TiPtPd2Ge2 (P2/m)

This crystal was modelled from ZrPtPd2Ge2 (P2/m; itself made from PtGe2 by substitution) by replacing Zr by Ti.

Method
We optimised the atoms and lattice with plane-wave PBE in GPAW, keeping the symmetry. For comparison we relaxed it with the machine-learned potential PET-OMAD-S.

Computing times, on virtual CPUs of a shared server
Method | k-points | One run
PBE (GPAW) | 5×8×4 | 2 min on 8 CPUs
r2SCAN (VASP) | 5×8×4 | not given
PET-OMAD-S | n/a | under 1 s on 1 CPU
One run is the wall time to compute the 12-atom cell from scratch, at fixed geometry with those k-points, plus any analysis of its bands, orbitals and charges, which differs between methods.

A machine-learned potential finds that this structure, once disturbed, distorts and gains at least 12 meV per atom. The density of states is a broadened average over interpolated bands, and can be 20% or more from the value at the Fermi level itself.

Structure
The crystal is monoclinic (P2/m). Its primitive cell in extended XYZ format, in Å:
12
Lattice="5.838 0 0.9296 0 4.0346 0 1.7192 0 8.269" pbc="T T T"
Ge 5.867 2.017 6.17
Ge 1.69 2.017 3.029
Ge 6.339 0 8.581
Ge 1.218 0 0.618
Ti 1.897 0 5.121
Ti 5.66 0 4.078
Pd 3.227 0 2.591
Pd 4.33 0 6.608
Pd 5.314 2.017 2.272
Pd 2.243 2.017 6.927
Pt 3.779 2.017 4.599
Pt 2.919 2.017 0.465

Properties
Property | PBE | PET-OMAD-S
Formation energy (eV/atom) | −0.438 | −0.497
Volume per atom (Å³) | 15.69 | 14.96
Bulk modulus (GPa) | n/a | 161
Density of states within 0.4 eV of E_F (states/eV per atom) | 0.67 | n/a

It has no band gap in PBE, and the states at the Fermi level are mainly Ti d and Pd d.

Stability
At 0 K, PET-OMAD-S finds it unstable, with imaginary vibration in a supercell of 48 atoms (down to 48i cm⁻¹).